Computed properties of Cd2ScPd3 (P4/mmm)

Cd2ScPd3 was built from Mg2ScPd3 (P4/mmm) by replacing Mg by Cd.

VASP relaxed the cell in PBEsol, with PBE PAW potentials (Sc_sv, Pd, Cd), a 450 eV cutoff, Gaussian smearing of 0.1 eV. That geometry also served for the hybrid HSE06 (VASP). A copy was also relaxed with the machine-learned potential PET-OMat-S and r2SCAN (VASP).

Computing times, on virtual CPUs of a shared Intel Xeon server
Method | k-points | One run
PBEsol (VASP) | 11×11×4 | 88 s on 1 CPU
r2SCAN (VASP) | 11×11×4 | 2.1 min on 4 CPUs
HSE06 (VASP) | 10×10×4 | 27 min on 16 CPUs
M06-SX (VASP) | 10×10×4 | 29 min on 16 CPUs
PET-OMat-S | n/a | under 1 s on 1 CPU
One run is the wall time to compute the 6-atom cell from scratch, at fixed geometry with those k-points, plus any analysis of its bands, orbitals and charges, which differs between methods. HSE06 (VASP) takes its exact exchange from every second k-point along each axis. M06-SX (VASP) takes its exact exchange from every second k-point along each axis.

PBEsol: This metal's shear constants change too much with the k-mesh or smearing to give. HSE06 tends to make a metal's bands too wide and its moments too large, so a GGA is often nearer to measurement. The density of states is a broadened average over interpolated bands, and can be 20% or more from the value at the Fermi level itself.

Property | PBEsol | HSE06 | PET-OMat-S | r2SCAN
Formation energy (eV/atom) | −0.609 | n/a | −0.607 | −0.645
Volume per atom (Å³) | 16.83 | n/a | 17.79 | 17.31
Bulk modulus (GPa) | 132 | n/a | 108 | 124
Density of states at E_F (states/eV per atom) | 0.35 | 0.28 | n/a | 0.34
Highest phonon at Γ (cm⁻¹) | 253 | n/a | 239 | 249

It has no band gap in PBEsol. It has none in HSE06 or M06-SX either.

At 0 K, PBEsol finds no imaginary vibration at the zone centre.

The crystal is tetragonal (P4/mmm). Its primitive cell in POSCAR format:
Cd2ScPd3
1.0
3.3543 0 0
0 3.3543 0
0 0 8.9741
Cd Sc Pd
2 1 3
Direct
0 0 0.3358
0 0 0.6642
0 0 0
0.5 0.5 0.5
0.5 0.5 0.1635
0.5 0.5 0.8365